SrMg2P2O8 (P-3)

The starting structure is a calculated one, made by putting other elements into a structure from the Materials Project or the Crystallography Open Database and relaxing it with the learned potential PET-OMat.

VASP relaxed the cell in r2SCAN, with PBE PAW potentials (O, Mg, P, Sr_sv), a 520 eV cutoff, Gaussian smearing of 0.02 eV. That geometry also served for the hybrid HSE06 (Quantum ESPRESSO).

Computing times, on virtual CPUs of a shared AMD EPYC server
Method | k-points | One run
r2SCAN (VASP) | 5×5×3 | not given
mBJ (VASP) | 5×5×3 | not given
DD-r2SCANH (VASP) | 3×3×2 | not given
HSE06 (Quantum ESPRESSO) | 3×3×2 | 3.1 min on 16 CPUs
HSE06+BSE (VASP) | 5×5×3 | not given
One run is the wall time to compute the 13-atom cell from scratch, at fixed geometry with those k-points, plus any analysis of its bands, orbitals and charges, which differs between methods. One run of DD-r2SCANH (VASP) leaves out the run for its permittivity. The time of a method with +BSE in its name includes its semilocal bands and screening, but not the run whose gap it borrows.

The formation energy's elemental references include orthorhombic P. For the thermal conductivity, force constants were fitted to randomly displaced supercells, with k-meshes of their own, for the phonons' Boltzmann equation with three-phonon, four-phonon and isotope scattering. The crystal is perfect, ordered and at its 0 K volume, and conduction and scattering by electrons are left out. With r2SCAN or PBEsol, half of about 90 measured crystals came within a fifth and nine in ten within a factor of 2, not counting the softest and most anharmonic, for which no value is given. Heat that tunnels between modes is added, by Wigner's formula. Where no program gave Born charges under r2SCAN, PBEsol's were used, which in eleven tests changed a value by up to 4%. Where vibrations are sensitive to thermal motion, as here, PBEsol has typically come out a sixth too low. A random alloy can conduct several times less than an ordered one, and tens of times less if its masses differ widely. A learned potential lacks long-range dipole forces, and is typically 10 to 25% from DFT.

data_SrMg2P2O8
_symmetry_space_group_name_H-M 'P-3'
_symmetry_Int_Tables_number 147
_cell_length_a 5.231
_cell_length_b 5.231
_cell_length_c 7.83
_cell_angle_alpha 90
_cell_angle_beta 90
_cell_angle_gamma 120
loop_
_atom_site_label
_atom_site_fract_x
_atom_site_fract_y
_atom_site_fract_z
O1 0.6667 0.3333 0.4561
O2 0.6242 0.0373 0.1953
Mg1 0.3333 0.6667 0.3036
P1 0.6667 0.3333 0.2637
Sr1 0 0 0

Method | Band gap (eV) | Formation energy (eV/atom) | Volume per atom (Å³) | Mean lattice thermal conductivity at 300 K (W/(m K))
r2SCAN | 5.56 | −2.992 | 14.27 | 2.11
HSE06 | 6.69 | n/a | n/a | n/a

In r2SCAN the gap is direct; the valence edge is mainly O p; the conduction edge is mainly O s. The hybrid DD-r2SCANH in the program VASP disagrees on the band gap, giving 9.19 eV. TASK in the program GPAW has no result, as it didn't converge within the allowed steps. Excitons were added by the Bethe-Salpeter equation (HSE06+BSE, in VASP), on PBEsol bands moved rigidly to the gap of HSE06. In tests, such excitons' binding energies lay up to 35% above those of published calculations. The ions are held still. In a polar crystal their screening weakens the real binding, at times severalfold if it is well under 1 eV. The equation's k-mesh and limited bands can put its refractive index 5% off, or 10% near the absorption edge. HSE06's gap is often 1 to 3 eV too narrow in a wide-gap crystal, and about 1 eV in a thin film, which puts the excitons too low by as much, and an index up to 15% too high. In HSE06+BSE, the lowest direct exciton's binding energy is 1.17 eV, the lowest bright exciton's energy is 5.51 eV and the mean refractive index at 589 nm is 1.63. The binding energy counts from the smallest direct gap, and that exciton is bright.

At 0 K, r2SCAN finds no imaginary vibration at the zone centre.